Relaxed structures: CdZnO2

In CdZnO2, one Zn atom in 8 was replaced by Mg or Al. All runs used one cell of 32 atoms, in which the atoms and the lattice relaxed.

Mg substituting for Zn in CdZnO2 (P-4m2), 1 in 8, relaxed in PBEsol:
{"group": "I-42m", "cell": {"a": 9.491, "c": 9.786}, "sites": [["Cd", "16j", 0.0007, 0.2503, 0.7494], ["Mg", "2a", 0, 0, 0], ["O", "8i", 0.1249, 0.1249, 0.8916], ["O", "8i", 0.1249, 0.1249, 0.3922], ["O", "16j", 0.1247, 0.3745, 0.1074], ["Zn", "2b", 0, 0, 0.5], ["Zn", "4c", 0, 0.5, 0], ["Zn", "8i", 0.2497, 0.2497, 0.9989]]}

Al substituting for Zn in CdZnO2 (P-4m2), 1 in 8, relaxed in PBEsol:
{"group": "I-42m", "cell": {"a": 9.43, "c": 9.837}, "sites": [["Al", "2a", 0, 0, 0], ["Cd", "16j", 0.0014, 0.2495, 0.7483], ["O", "8i", 0.113, 0.113, 0.9001], ["O", "8i", 0.127, 0.127, 0.3935], ["O", "16j", 0.1237, 0.373, 0.1083], ["Zn", "2b", 0, 0, 0.5], ["Zn", "4c", 0, 0.5, 0], ["Zn", "8i", 0.2477, 0.2477, 0.0008]]}
